Relaxed structures from a DFT study of As on N's site in BN (P63/mmc)

They can include metastable forms and reference structures, such as a clean host or a free molecule. Learned potentials proposed many of the starting structures, and made any amorphous part.

A periodic cell (AsB100N99, charge -2), relaxed in r2SCAN+rVV10:
200
Lattice="12.5026 0 0 6.2513 10.8276 0 0 0 13.0573" pbc="T T T"
N 1.252 0.721 1.603
N 3.751 0.721 1.582
N 6.25 0.721 1.581
N 8.749 0.721 1.578
N 11.248 0.72 1.6
B 2.495 1.442 1.606
B 4.998 1.442 1.588
B 7.501 1.442 1.585
B 10.005 1.442 1.601
N 2.5 2.888 1.586
N 5 2.887 1.585
N 7.5 2.887 1.583
N 10 2.888 1.58
N 12.501 2.892 1.603
B 3.746 3.607 1.591
B 6.25 3.608 1.59
B 8.754 3.608 1.586
B 11.254 3.607 1.603
B 13.747 3.607 1.606
N 3.749 5.054 1.586
N 6.25 5.053 1.587
N 8.751 5.054 1.581
N 11.251 5.056 1.581
N 13.751 5.056 1.584
B 4.999 5.775 1.591
B 7.501 5.776 1.588
B 10.003 5.775 1.585
B 12.501 5.775 1.588
B 15 5.775 1.589
N 4.999 7.219 1.583
N 7.501 7.219 1.581
N 10.002 7.219 1.58
N 12.501 7.22 1.582
N 15.001 7.219 1.583
B 6.25 7.945 1.586
B 8.751 7.942 1.584
B 11.251 7.941 1.585
B 13.75 7.941 1.587
B 16.251 7.942 1.587
N 6.25 9.384 1.58
N 8.753 9.383 1.579
N 11.252 9.384 1.58
N 13.75 9.384 1.581
N 16.25 9.383 1.578
B 7.5 10.111 1.602
B 10 10.106 1.586
B 12.501 10.105 1.585
B 15.002 10.106 1.585
B 17.502 10.11 1.602
B 12.501 1.444 1.676
N 9.988 1.456 4.638
N 17.507 10.091 4.64
B 3.744 0.731 4.737
B 8.76 0.733 4.716
N 2.516 1.455 4.666
B 2.506 2.892 4.702
B 9.996 2.892 4.687
N 11.236 3.619 4.651
N 13.768 3.616 4.657
B 11.247 5.044 4.726
B 13.757 5.042 4.723
B 6.251 9.377 4.69
B 8.741 9.386 4.734
B 16.267 9.387 4.712
N 7.5 10.088 4.662
B 6.252 0.727 4.807
N 5.005 1.448 4.789
N 7.499 1.448 4.778
B 5.003 2.891 4.802
B 7.501 2.892 4.796
N 3.762 3.616 4.769
N 6.252 3.613 4.836
N 8.741 3.617 4.761
B 3.754 5.054 4.795
B 6.252 5.054 4.839
B 8.748 5.054 4.796
N 5.004 5.774 4.827
N 7.499 5.775 4.834
N 9.998 5.777 4.78
N 12.503 5.775 4.77
N 15.008 5.777 4.776
B 5.003 7.217 4.789
B 7.5 7.217 4.796
B 9.999 7.218 4.807
B 12.504 7.213 4.82
B 15.007 7.218 4.798
N 6.252 7.927 4.758
N 8.751 7.937 4.784
N 11.252 7.94 4.834
N 13.755 7.941 4.822
N 16.255 7.938 4.768
B 11.249 9.388 4.826
B 13.76 9.389 4.815
N 10.003 10.106 4.781
N 12.504 10.108 4.831
N 15.005 10.107 4.759
B 1.25 0.722 4.878
B 11.256 0.727 4.857
B 12.5 2.884 4.87
As 12.495 1.439 6.23
N 6.251 0.72 8.141
B 6.25 3.605 8.133
N 6.25 5.052 8.124
B 4.998 5.775 8.141
B 7.503 5.775 8.132
N 10.002 7.218 8.141
B 11.252 7.939 8.141
N 11.253 9.382 8.145
B 12.502 10.104 8.141
B 4.997 1.44 8.18
B 7.504 1.44 8.183
N 4.997 2.885 8.162
N 7.504 2.885 8.161
B 3.736 3.6 8.213
B 8.765 3.6 8.206
N 3.748 5.05 8.175
N 8.754 5.05 8.158
B 10.005 5.772 8.182
B 12.502 5.775 8.242
B 14.999 5.773 8.199
N 5.001 7.22 8.174
N 7.499 7.221 8.16
N 12.502 7.219 8.156
N 15.002 7.218 8.161
B 8.752 7.943 8.178
B 13.752 7.939 8.151
B 16.252 7.943 8.198
B 6.25 7.956 8.211
N 13.751 9.382 8.156
B 10.002 10.104 8.228
B 15.001 10.104 8.241
N 3.756 0.718 8.277
N 8.745 0.718 8.287
B 12.5 1.444 8.337
N 11.251 5.059 8.286
N 13.753 5.059 8.294
N 8.756 9.379 8.277
N 16.247 9.379 8.294
B 2.496 1.427 8.431
B 10.005 1.427 8.437
N 2.493 2.883 8.352
N 10.007 2.883 8.35
B 11.266 3.613 8.437
B 13.737 3.613 8.44
N 6.251 9.39 8.351
B 7.513 10.116 8.43
B 17.491 10.115 8.44
N 1.282 0.702 8.632
N 11.217 0.701 8.641
N 12.502 2.926 8.64
B 6.251 0.725 11.421
N 5.001 1.446 11.434
N 7.501 1.446 11.438
B 5 2.89 11.438
B 7.502 2.89 11.438
N 6.251 3.611 11.423
B 3.751 5.053 11.448
B 6.251 5.054 11.424
B 8.751 5.053 11.437
N 5.001 5.775 11.431
N 7.501 5.775 11.422
N 10.001 5.776 11.439
B 5.003 7.219 11.446
B 7.501 7.219 11.436
B 10.001 7.219 11.421
B 12.502 7.219 11.421
B 15.005 7.218 11.436
N 8.751 7.941 11.431
N 11.252 7.942 11.406
N 13.754 7.941 11.418
N 16.254 7.94 11.45
B 11.251 9.386 11.412
B 13.754 9.386 11.421
N 10.002 10.108 11.44
N 12.502 10.108 11.407
B 1.247 0.725 11.511
B 3.748 0.726 11.46
B 8.754 0.725 11.465
B 11.255 0.725 11.513
N 2.502 1.447 11.513
N 10 1.447 11.518
N 12.502 1.445 11.548
B 2.499 2.889 11.502
B 10.003 2.889 11.501
B 12.502 2.886 11.515
N 3.752 3.611 11.465
N 8.75 3.612 11.459
N 11.25 3.613 11.52
N 13.754 3.612 11.522
B 11.252 5.052 11.468
B 13.753 5.051 11.477
N 12.503 5.776 11.456
N 15.004 5.776 11.452
N 6.252 7.939 11.461
B 6.251 9.386 11.499
B 8.749 9.387 11.458
B 16.257 9.386 11.475
N 7.501 10.105 11.512
N 15.004 10.106 11.454
N 17.504 10.104 11.518

A periodic cell (AsB100N99, charge -1, atomic moments summing to 0.5 μB), relaxed in r2SCAN+rVV10:
200
Lattice="12.5026 0 0 6.2513 10.8276 0 0 0 13.0573" pbc="T T T"
N 1.25 0.722 1.59
N 3.751 0.721 1.578
N 6.251 0.722 1.57
N 8.75 0.721 1.573
N 11.251 0.722 1.586
B 2.498 1.443 1.592
B 5 1.443 1.577
B 7.501 1.443 1.573
B 10.004 1.443 1.587
B 12.502 1.444 1.609
N 2.5 2.888 1.584
N 5.001 2.887 1.577
N 7.501 2.887 1.575
N 10.001 2.888 1.578
N 12.502 2.888 1.591
B 3.748 3.608 1.582
B 6.251 3.609 1.578
B 8.753 3.608 1.578
B 11.253 3.608 1.59
B 13.75 3.608 1.593
N 3.75 5.053 1.579
N 6.251 5.053 1.578
N 8.751 5.053 1.575
N 11.252 5.054 1.578
N 13.752 5.054 1.581
B 5 5.775 1.579
B 7.501 5.775 1.577
B 10.002 5.774 1.576
B 12.502 5.775 1.578
B 15.001 5.775 1.579
N 5 7.218 1.575
N 7.502 7.218 1.574
N 10.002 7.219 1.571
N 12.502 7.219 1.571
N 15.002 7.219 1.573
B 6.251 7.942 1.577
B 8.752 7.941 1.574
B 11.252 7.941 1.571
B 13.752 7.941 1.572
B 16.252 7.941 1.575
N 6.251 9.384 1.577
N 8.752 9.384 1.575
N 11.252 9.384 1.569
N 13.752 9.384 1.568
N 16.252 9.384 1.573
B 7.501 10.108 1.588
B 10.001 10.106 1.575
B 12.502 10.105 1.57
B 15.002 10.106 1.572
B 17.503 10.108 1.587
B 3.768 0.725 4.733
B 8.735 0.726 4.708
N 2.533 1.449 4.707
N 9.968 1.45 4.678
B 2.509 2.894 4.738
B 9.992 2.895 4.721
N 11.232 3.639 4.693
N 13.772 3.637 4.702
B 11.242 5.069 4.721
B 13.762 5.068 4.719
B 6.251 9.375 4.722
B 8.759 9.37 4.728
B 16.247 9.37 4.703
N 7.515 10.076 4.7
N 14.997 10.104 4.739
N 17.491 10.077 4.679
B 6.252 0.724 4.79
N 5.011 1.448 4.777
N 7.492 1.449 4.764
B 5.005 2.892 4.794
B 7.498 2.892 4.788
N 3.76 3.616 4.772
N 6.251 3.614 4.824
N 8.742 3.617 4.763
B 3.755 5.056 4.786
B 6.251 5.055 4.827
B 8.747 5.056 4.788
N 5.003 5.775 4.814
N 7.499 5.775 4.821
N 9.994 5.784 4.768
N 12.502 5.785 4.755
N 15.01 5.783 4.761
B 5.002 7.215 4.777
B 7.501 7.216 4.787
B 10.002 7.22 4.791
B 12.503 7.221 4.8
B 15.003 7.22 4.777
N 6.252 7.931 4.759
N 8.755 7.932 4.771
N 11.253 7.942 4.815
N 13.753 7.942 4.8
N 16.251 7.932 4.75
B 11.254 9.385 4.807
B 13.753 9.386 4.793
N 10.009 10.103 4.766
N 12.503 10.107 4.812
B 11.155 0.668 4.948
B 1.346 0.667 4.969
B 12.5 3.001 4.965
As 12.495 1.439 6.13
N 6.251 0.721 8.125
N 4.998 2.886 8.143
N 7.504 2.885 8.143
B 6.251 3.606 8.119
N 8.754 5.05 8.142
N 6.251 5.052 8.109
B 4.999 5.775 8.127
B 7.503 5.774 8.118
N 7.5 7.22 8.142
N 10.002 7.217 8.126
N 12.503 7.218 8.141
N 15.003 7.218 8.145
B 11.252 7.939 8.128
B 13.752 7.939 8.138
N 11.253 9.383 8.129
N 13.752 9.383 8.14
B 12.502 10.104 8.127
N 3.754 0.719 8.247
B 4.998 1.441 8.161
B 7.504 1.441 8.166
B 3.74 3.602 8.193
B 8.762 3.602 8.189
N 3.749 5.05 8.156
B 10.005 5.772 8.166
B 12.502 5.775 8.224
B 15 5.773 8.181
N 5.001 7.22 8.155
B 8.752 7.942 8.161
B 16.253 7.942 8.18
B 6.251 7.951 8.192
N 8.755 9.381 8.248
B 10.002 10.104 8.207
B 15.002 10.104 8.222
N 8.748 0.719 8.26
N 2.495 2.883 8.321
N 10.008 2.883 8.321
N 11.252 5.056 8.261
N 13.753 5.056 8.268
N 6.251 9.39 8.32
N 16.25 9.381 8.267
B 2.499 1.431 8.397
B 10.003 1.431 8.405
B 12.501 1.443 8.395
B 11.263 3.613 8.405
B 13.742 3.613 8.407
B 7.511 10.111 8.397
B 17.494 10.111 8.407
N 1.277 0.705 8.585
N 11.225 0.705 8.595
N 12.503 2.917 8.593
B 3.753 0.724 11.439
B 6.255 0.724 11.402
B 8.757 0.725 11.448
N 5.004 1.446 11.414
N 7.505 1.445 11.419
B 5.004 2.89 11.421
B 7.505 2.889 11.42
N 3.754 3.611 11.447
N 6.254 3.611 11.407
N 8.755 3.61 11.442
B 3.755 5.054 11.432
B 6.255 5.054 11.409
B 8.756 5.053 11.421
N 5.005 5.776 11.416
N 7.505 5.775 11.407
N 10.006 5.775 11.422
N 12.507 5.775 11.441
N 15.007 5.776 11.436
B 5.006 7.22 11.43
B 7.505 7.219 11.419
B 10.006 7.218 11.403
B 12.507 7.218 11.405
B 15.008 7.219 11.421
N 6.255 7.94 11.443
N 8.756 7.94 11.412
N 11.256 7.941 11.39
N 13.757 7.941 11.403
N 16.257 7.941 11.433
B 8.754 9.385 11.437
B 11.255 9.385 11.392
B 13.758 9.386 11.403
N 10.005 10.107 11.418
N 12.506 10.107 11.389
N 15.007 10.107 11.436
B 1.253 0.724 11.499
B 11.258 0.724 11.504
N 2.506 1.445 11.493
N 10.005 1.445 11.5
N 12.507 1.444 11.537
B 2.504 2.888 11.484
B 10.006 2.888 11.483
B 12.507 2.886 11.506
N 11.255 3.611 11.502
N 13.758 3.611 11.505
B 11.257 5.052 11.453
B 13.757 5.052 11.461
B 6.255 9.385 11.48
B 16.259 9.386 11.457
N 7.505 10.104 11.491
N 17.508 10.105 11.5

A periodic cell (AsB100N99, charge +1, atomic moments summing to 0.7 μB), relaxed in r2SCAN+rVV10:
200
Lattice="12.5026 0 0 6.2513 10.8276 0 0 0 13.0573" pbc="T T T"
B 12.501 1.443 1.244
N 1.262 0.715 1.283
N 11.241 0.715 1.271
N 12.503 2.901 1.278
B 2.513 1.444 1.42
B 9.99 1.443 1.412
B 11.246 3.62 1.414
B 13.759 3.619 1.416
B 7.507 10.094 1.419
B 17.498 10.096 1.412
N 8.752 0.722 1.547
N 2.499 2.886 1.477
N 10.004 2.886 1.473
N 11.253 5.053 1.548
N 13.753 5.052 1.548
N 6.252 9.386 1.475
N 16.254 9.384 1.546
N 3.75 0.722 1.556
B 5.003 1.444 1.62
B 7.501 1.444 1.616
N 5 2.887 1.638
N 7.504 2.887 1.636
B 3.753 3.61 1.589
B 8.751 3.61 1.587
N 3.75 5.051 1.635
N 8.754 5.051 1.636
B 10.002 5.776 1.617
B 12.503 5.777 1.577
B 15.005 5.776 1.616
N 5.002 7.22 1.633
N 7.501 7.22 1.638
N 12.503 7.217 1.65
N 15.004 7.218 1.649
B 6.252 7.939 1.587
B 8.753 7.939 1.619
B 16.254 7.939 1.615
N 8.752 9.384 1.554
N 13.754 9.384 1.65
B 10.005 10.104 1.583
B 15.001 10.104 1.576
N 6.252 0.722 1.655
B 6.252 3.609 1.657
N 6.252 5.053 1.671
B 5.002 5.775 1.654
B 7.502 5.774 1.657
N 10.002 7.218 1.654
B 11.253 7.94 1.655
B 13.754 7.94 1.651
N 11.252 9.384 1.654
B 12.503 10.106 1.654
As 12.512 1.445 3.729
B 1.451 0.607 4.69
B 11.056 0.607 4.672
B 12.505 3.116 4.686
N 9.949 1.439 4.949
B 9.986 2.897 4.936
B 6.253 9.363 4.945
B 3.798 0.711 5.043
B 6.253 0.716 5.01
B 8.709 0.711 5.034
N 2.557 1.439 4.973
N 5.019 1.446 5.019
N 7.487 1.445 5.011
B 2.52 2.897 4.96
B 5.01 2.888 4.986
B 7.496 2.888 4.974
N 3.758 3.612 4.989
N 6.253 3.611 4.954
N 8.747 3.612 4.964
N 11.229 3.658 4.956
N 13.778 3.656 4.973
B 3.757 5.058 5.001
B 6.253 5.052 4.95
B 8.749 5.058 4.976
B 11.24 5.096 5.04
N 5.004 5.773 4.969
N 7.501 5.773 4.953
N 9.993 5.787 5.016
N 12.504 5.79 5.048
N 15.015 5.787 5.045
B 5 7.211 4.995
B 7.505 7.211 4.98
B 10.008 7.22 5.012
B 12.505 7.228 5.022
B 15.001 7.22 5.038
N 6.252 7.933 4.976
N 8.759 7.923 5.015
N 11.256 7.94 5.002
N 13.754 7.94 5.02
N 16.249 7.925 5.038
B 8.785 9.349 5.038
B 11.264 9.378 5.009
B 13.746 9.378 5.018
B 16.225 9.35 5.045
N 7.534 10.059 4.962
N 10.019 10.096 5.036
N 12.505 10.103 5
N 14.991 10.097 5.041
N 17.475 10.061 4.955
B 13.768 5.095 5.057
N 1.25 0.722 8.155
N 3.751 0.722 8.187
N 6.252 0.722 8.208
N 8.752 0.722 8.185
N 11.253 0.722 8.153
B 2.501 1.444 8.172
B 5.002 1.444 8.201
B 7.501 1.444 8.199
B 10.002 1.444 8.168
B 12.503 1.444 8.155
N 2.501 2.888 8.17
N 5.001 2.888 8.197
N 7.502 2.888 8.192
N 10.002 2.888 8.161
N 12.503 2.887 8.156
B 3.751 3.61 8.194
B 6.252 3.61 8.2
B 8.752 3.61 8.185
B 11.253 3.61 8.169
B 13.753 3.61 8.175
N 3.751 5.053 8.202
N 6.252 5.053 8.198
N 8.752 5.053 8.191
N 11.253 5.053 8.187
N 13.753 5.053 8.194
B 5.001 5.775 8.204
B 7.502 5.775 8.198
B 10.002 5.775 8.199
B 12.503 5.776 8.204
B 15.003 5.775 8.209
N 5.001 7.219 8.198
N 7.502 7.219 8.192
N 10.003 7.219 8.207
N 12.503 7.219 8.219
N 15.003 7.219 8.216
B 6.252 7.94 8.188
B 8.752 7.94 8.198
B 11.253 7.941 8.218
B 13.753 7.941 8.222
B 16.253 7.94 8.205
N 6.252 9.384 8.163
N 8.752 9.384 8.184
N 11.253 9.384 8.215
N 13.753 9.384 8.218
N 16.254 9.384 8.188
B 7.502 10.106 8.169
B 10.003 10.105 8.198
B 12.503 10.106 8.218
B 15.003 10.106 8.2
B 17.504 10.106 8.169
B 1.255 0.716 11.342
B 11.252 0.715 11.337
N 12.505 1.439 11.334
B 12.505 2.886 11.339
B 3.755 0.716 11.394
B 6.253 0.716 11.431
B 8.752 0.717 11.387
N 2.504 1.439 11.357
N 5.004 1.439 11.423
N 7.503 1.439 11.418
N 10.003 1.439 11.35
B 2.505 2.883 11.367
B 5.005 2.882 11.42
B 7.503 2.882 11.417
B 10.003 2.883 11.362
N 3.754 3.604 11.405
N 6.254 3.605 11.434
N 8.754 3.604 11.402
N 11.254 3.606 11.352
N 13.757 3.605 11.355
B 3.755 5.048 11.418
B 6.255 5.048 11.434
B 8.755 5.048 11.419
B 13.757 5.05 11.392
B 11.255 5.05 11.39
N 5.005 5.769 11.432
N 7.505 5.769 11.434
N 10.004 5.77 11.421
N 12.506 5.77 11.41
N 15.007 5.77 11.418
B 5.004 7.213 11.416
B 7.506 7.213 11.42
B 10.006 7.214 11.432
B 12.506 7.214 11.436
B 15.006 7.214 11.427
N 6.255 7.934 11.402
N 8.755 7.935 11.422
N 11.255 7.935 11.445
N 13.756 7.935 11.441
N 16.257 7.935 11.416
B 6.254 9.377 11.364
B 8.755 9.377 11.394
B 11.255 9.378 11.439
B 13.755 9.379 11.434
B 16.254 9.378 11.388
N 7.504 10.1 11.356
N 10.004 10.1 11.415
N 12.504 10.101 11.444
N 15.005 10.101 11.406
N 17.506 10.099 11.351

A periodic cell (AsB48N47), relaxed in r2SCAN+rVV10:
96
Lattice="3.7508 -6.4965 6.5286 -7.5016 0 6.5286 -5.001 -8.662 0" pbc="T T T"
B -3.748 -9.384 1.581
N -6.253 -7.939 1.558
N -3.748 -7.94 1.567
B -5 -7.217 1.558
B -2.495 -7.22 1.608
N -5.002 -5.772 1.562
N -2.496 -5.776 1.587
B -3.749 -5.053 1.569
B -1.243 -5.057 1.636
N -3.752 -3.608 1.568
N -1.247 -3.613 1.588
B -2.499 -2.889 1.563
B 0.004 -2.89 1.609
N -2.503 -1.444 1.558
N 0.002 -1.446 1.569
B -1.25 -0.721 1.559
N -6.272 -9.416 4.638
B -7.52 -10.12 4.656
B -4.997 -10.117 4.704
B -2.471 -10.138 4.749
N -8.766 -9.385 4.735
N -3.717 -9.428 4.674
B -8.792 -7.941 4.731
N -7.555 -7.217 4.679
N -2.443 -7.223 4.7
B -2.489 -5.772 4.735
N -6.278 -5.007 4.707
N -3.734 -5.018 4.667
B -3.748 -3.586 4.675
N -2.499 -2.888 4.68
N -4.997 -11.554 4.778
N -2.488 -11.568 4.847
N -1.231 -9.394 4.815
B -1.207 -7.947 4.787
B -7.516 -5.766 4.76
N -1.245 -5.052 4.807
B -6.27 -3.575 4.774
B -1.249 -3.61 4.755
N -5.007 -2.874 4.761
B -5.009 -1.438 4.824
B -3.747 -12.275 4.867
B -6.394 -8.019 4.906
B -3.605 -8.026 4.922
N 0.02 -7.217 4.917
B 0.005 -5.774 4.905
B -5.004 -5.617 4.929
N 1.249 -5.05 4.964
As -5.005 -7.232 5.963
B -3.753 -13.713 8.105
N -3.753 -12.267 8.126
B -2.501 -11.545 8.134
N -9.999 -10.107 8.139
B -0.004 -7.218 8.127
N -0.005 -5.774 8.122
N -6.252 -12.27 8.174
B -7.501 -11.549 8.207
B -5.002 -11.543 8.186
N -7.498 -10.104 8.236
N -2.503 -10.101 8.201
B -8.749 -9.384 8.195
B -1.251 -9.382 8.165
N -8.745 -7.941 8.21
N -1.255 -7.939 8.199
B -1.256 -5.054 8.186
N -6.248 -3.613 8.223
N -3.751 -3.612 8.244
B -4.999 -2.888 8.203
N -5.001 -10.1 8.305
N -7.495 -5.778 8.298
N -2.505 -5.777 8.308
B -6.253 -9.381 8.382
B -3.747 -9.38 8.368
B -7.498 -7.223 8.37
B -2.501 -7.222 8.369
B -6.246 -5.052 8.377
B -3.754 -5.051 8.388
N -6.261 -7.947 8.569
N -3.738 -7.947 8.565
B -5 -7.219 8.58
N -5.001 -5.762 8.574
N -6.272 -13.714 11.379
B -6.255 -12.272 11.409
N -7.499 -11.553 11.447
N -5.006 -11.546 11.382
B -7.491 -10.111 11.438
N -3.76 -9.367 11.442
B -7.511 -14.438 11.47
N -8.754 -13.718 11.52
B -8.745 -12.281 11.454
B -5.001 -10.102 11.452
N -6.246 -9.384 11.499
B -6.239 -7.94 11.509
B -3.753 -7.93 11.504
N -2.502 -7.215 11.475
B -5.004 -5.771 11.531
N -4.998 -7.212 11.56

A periodic cell (AsB48N47, charge +1, net moment 1 μB), relaxed in HSE06:
96
Lattice="3.7508 -6.4965 6.5286 -7.5016 0 6.5286 -5.001 -8.662 0" pbc="T T T"
N -3.742 -7.946 1.396
B -5.001 -7.218 1.36
B -3.746 -9.395 1.512
B -2.49 -7.218 1.504
N -2.503 -5.777 1.541
B -3.745 -5.046 1.492
N 0 -1.442 1.549
B -1.254 -0.732 1.498
B -1.248 -5.053 1.616
N -3.75 -3.61 1.579
N -1.251 -3.61 1.629
B -2.499 -2.889 1.605
B 0 -2.89 1.623
N -2.5 -1.445 1.582
As -4.994 -7.22 3.83
B -6.461 -8.058 4.708
B -3.533 -8.065 4.721
B -5.005 -5.531 4.717
B -3.744 -12.28 4.924
N -2.485 -11.575 4.931
B -4.997 -10.127 4.949
N -7.569 -7.22 4.94
B -7.524 -5.762 4.915
B 0.01 -5.778 4.939
N 1.249 -5.053 4.896
N -4.998 -11.556 4.967
B -2.457 -10.152 4.981
N -8.771 -9.386 5.03
N -6.281 -9.428 4.978
N -3.708 -9.442 4.958
N -1.225 -9.399 4.976
B -1.189 -7.956 4.999
B -8.808 -7.947 4.991
N -2.429 -7.227 4.974
N 0.03 -7.219 4.957
B -2.482 -5.769 4.967
N -1.243 -5.053 4.981
N -6.284 -4.993 4.951
N -3.729 -5.005 4.997
B -6.276 -3.557 5.01
B -1.25 -3.611 5.009
N -5.009 -2.87 5.043
B -5.018 -1.436 4.996
B -7.533 -10.128 5.063
B -3.748 -3.572 5.075
N -2.499 -2.888 5.087
N -2.509 -14.443 7.915
N -1.25 -12.262 7.909
B -3.76 -13.715 8.027
B -2.506 -11.542 8.021
N -3.748 -12.273 8.069
N -10.002 -10.107 8.142
N -2.5 -10.106 8.11
B -1.25 -9.383 8.13
N -8.751 -7.941 8.127
B -0.001 -7.219 8.136
N 0 -5.775 8.122
N -6.249 -12.271 8.195
B -7.501 -11.55 8.211
B -5.002 -11.549 8.156
N -7.502 -10.106 8.2
N -5 -10.107 8.178
B -8.75 -9.385 8.16
B -6.251 -9.383 8.197
B -3.752 -9.382 8.164
N -6.251 -7.94 8.197
N -3.75 -7.941 8.193
N -1.249 -7.941 8.165
B -7.498 -7.219 8.172
B -5 -7.218 8.204
B -2.501 -7.218 8.19
N -7.503 -5.775 8.178
N -5.002 -5.775 8.212
N -2.5 -5.775 8.203
B -6.251 -5.054 8.2
B -3.751 -5.054 8.215
B -1.251 -5.053 8.18
N -6.253 -3.609 8.191
N -3.751 -3.61 8.216
B -5.001 -2.89 8.19
B -7.518 -14.44 11.428
N -8.758 -13.721 11.404
B -8.741 -12.286 11.419
B -6.258 -12.274 11.435
N -7.498 -11.555 11.42
N -5.008 -11.545 11.45
B -7.484 -10.116 11.447
N -6.245 -9.384 11.436
B -6.233 -7.943 11.438
B -3.759 -7.925 11.44
N -5 -7.211 11.406
B -5.006 -5.774 11.402
N -6.279 -13.714 11.464
B -5.003 -10.099 11.451
N -3.767 -9.359 11.486
N -2.509 -7.214 11.451

A periodic cell (AsB48N47), relaxed in HSE06:
96
Lattice="3.7508 -6.4965 6.5286 -7.5016 0 6.5286 -5.001 -8.662 0" pbc="T T T"
N -3.74 -7.947 1.283
B -5 -7.219 1.282
B -3.752 -5.052 1.436
B -1.253 -0.721 1.432
N -2.504 -5.777 1.504
N -0.001 -1.44 1.502
B -1.254 -5.054 1.605
N -3.75 -3.611 1.56
N -1.251 -3.609 1.616
B -2.5 -2.888 1.586
B -0.001 -2.883 1.605
N -2.499 -1.444 1.556
As -4.989 -7.207 3.864
N 1.247 -5.053 4.847
B -3.748 -12.277 4.9
N -2.489 -11.571 4.89
B -6.398 -8.022 4.856
B -3.595 -8.031 4.862
N 0.024 -7.22 4.94
B 0.006 -5.777 4.927
B -5.005 -5.603 4.873
N -4.999 -11.555 4.979
B -4.998 -10.119 5.037
B -2.469 -10.144 5
N -8.768 -9.385 5.018
N -1.229 -9.397 4.968
B -1.204 -7.951 5.028
B -8.795 -7.942 5.009
B -7.517 -5.766 5.011
N -1.244 -5.054 5.002
B -6.273 -3.57 5.042
B -1.25 -3.611 5.024
N -5.008 -2.873 5.04
B -5.011 -1.439 4.966
B -7.524 -10.123 5.093
N -6.277 -9.422 5.095
N -3.713 -9.438 5.068
N -7.56 -7.219 5.059
N -2.439 -7.227 5.09
B -2.488 -5.773 5.065
N -6.282 -5.001 5.079
N -3.731 -5.013 5.12
B -3.748 -3.583 5.11
N -2.5 -2.889 5.088
N -2.511 -14.443 7.803
N -1.25 -12.26 7.806
B -3.75 -13.719 7.97
N -3.746 -12.275 8.038
B -2.497 -11.548 7.973
B -11.25 -9.383 7.977
B -10.002 -7.222 7.978
N -10.005 -10.104 8.123
N -2.498 -10.109 8.11
B -1.248 -9.386 8.123
N -8.755 -7.941 8.122
B 0.002 -7.22 8.12
N 0.003 -5.776 8.105
N -6.248 -12.273 8.198
B -4.996 -11.553 8.153
B -7.5 -11.55 8.219
N -7.503 -10.106 8.213
N -4.999 -10.109 8.195
B -8.753 -9.384 8.152
B -6.25 -9.385 8.212
B -3.748 -9.386 8.176
N -6.253 -7.941 8.219
N -3.75 -7.943 8.215
N -1.248 -7.943 8.175
B -7.504 -7.219 8.18
B -5.001 -7.22 8.227
B -2.499 -7.22 8.203
N -7.506 -5.775 8.188
N -5.003 -5.775 8.227
N -2.499 -5.776 8.217
B -6.253 -5.052 8.207
B -3.751 -5.054 8.226
B -1.247 -5.055 8.18
N -6.254 -3.606 8.19
N -3.752 -3.608 8.224
B -5.003 -2.885 8.186
N -8.757 -13.72 11.321
N -5 -7.213 11.348
B -5.006 -5.774 11.343
B -7.514 -14.439 11.369
N -6.273 -13.714 11.418
B -8.744 -12.283 11.365
B -6.255 -12.273 11.407
N -7.498 -11.553 11.368
B -7.49 -10.113 11.416
B -5.003 -10.101 11.439
N -6.246 -9.383 11.405
B -6.238 -7.941 11.402
B -3.755 -7.929 11.391
N -2.505 -7.217 11.391
N -5.007 -11.545 11.461
N -3.764 -9.363 11.468

A periodic cell (AsB48N47, charge -1, net moment 1 μB), relaxed in HSE06:
96
Lattice="3.7508 -6.4965 6.5286 -7.5016 0 6.5286 -5.001 -8.662 0" pbc="T T T"
N -6.255 -7.939 1.549
B -3.751 -9.382 1.584
N -3.751 -7.94 1.564
B -5.002 -7.218 1.567
B -2.5 -7.221 1.612
N -5 -5.775 1.559
N -2.496 -5.777 1.583
B -3.748 -5.056 1.571
B -1.241 -5.059 1.625
N -3.748 -3.611 1.571
N -1.246 -3.613 1.583
B -2.497 -2.89 1.565
B 0.003 -2.886 1.607
N -2.501 -1.445 1.558
N 0 -1.443 1.564
B -1.251 -0.72 1.556
B -7.506 -10.115 4.691
B -4.996 -10.116 4.74
N -6.262 -9.413 4.686
N -3.725 -9.423 4.733
B -8.778 -7.934 4.745
N -7.547 -7.209 4.705
N -6.28 -5.012 4.73
N -3.73 -5.023 4.715
B -3.743 -3.595 4.708
N -2.495 -2.887 4.707
N -4.994 -11.558 4.788
N -2.49 -11.564 4.846
B -2.483 -10.128 4.781
N -8.758 -9.382 4.754
N -1.237 -9.388 4.837
B -1.22 -7.938 4.806
N -2.452 -7.215 4.751
B -7.516 -5.763 4.764
B -2.488 -5.77 4.766
N -1.238 -5.049 4.809
B -6.267 -3.584 4.772
B -1.244 -3.61 4.767
N -5.002 -2.876 4.772
B -5.002 -1.439 4.815
B -3.746 -12.276 4.854
B -6.36 -7.996 4.94
N 0.018 -7.214 4.893
B 0.007 -5.772 4.881
N 1.253 -5.052 4.924
B -3.638 -8.004 4.971
B -5.005 -5.649 4.962
As -5.005 -7.226 6.065
B -3.754 -13.713 8.098
N -3.753 -12.268 8.113
B -2.499 -11.549 8.133
N -10.003 -10.105 8.145
B -0.002 -7.22 8.123
N -0.005 -5.775 8.113
N -6.253 -12.27 8.163
B -7.503 -11.548 8.206
B -5.002 -11.542 8.169
N -7.506 -10.108 8.237
N -2.496 -10.109 8.196
B -8.753 -9.384 8.202
B -1.248 -9.386 8.164
N -8.756 -7.943 8.213
N -1.246 -7.943 8.193
B -1.258 -5.055 8.168
N -6.252 -3.603 8.215
N -3.751 -3.604 8.238
B -5.001 -2.885 8.203
N -5.001 -10.101 8.264
B -6.259 -9.379 8.345
B -3.741 -9.379 8.326
B -7.501 -7.23 8.337
B -5.002 -7.218 8.278
B -2.5 -7.229 8.324
N -7.495 -5.779 8.26
N -2.505 -5.777 8.263
B -6.242 -5.047 8.336
B -3.76 -5.048 8.343
N -6.276 -7.956 8.494
N -3.725 -7.955 8.479
N -5.001 -5.745 8.49
B -7.507 -14.436 11.432
N -6.267 -13.71 11.367
B -8.747 -12.277 11.43
B -6.256 -12.267 11.392
N -7.502 -11.548 11.429
N -5.013 -11.54 11.365
B -7.497 -10.105 11.424
B -5.004 -10.099 11.415
N -3.76 -9.368 11.402
B -3.752 -7.93 11.439
N -2.499 -7.214 11.431
N -8.751 -13.716 11.471
N -6.25 -9.381 11.459
B -6.241 -7.937 11.452
N -4.997 -7.212 11.494
B -5.001 -5.773 11.469
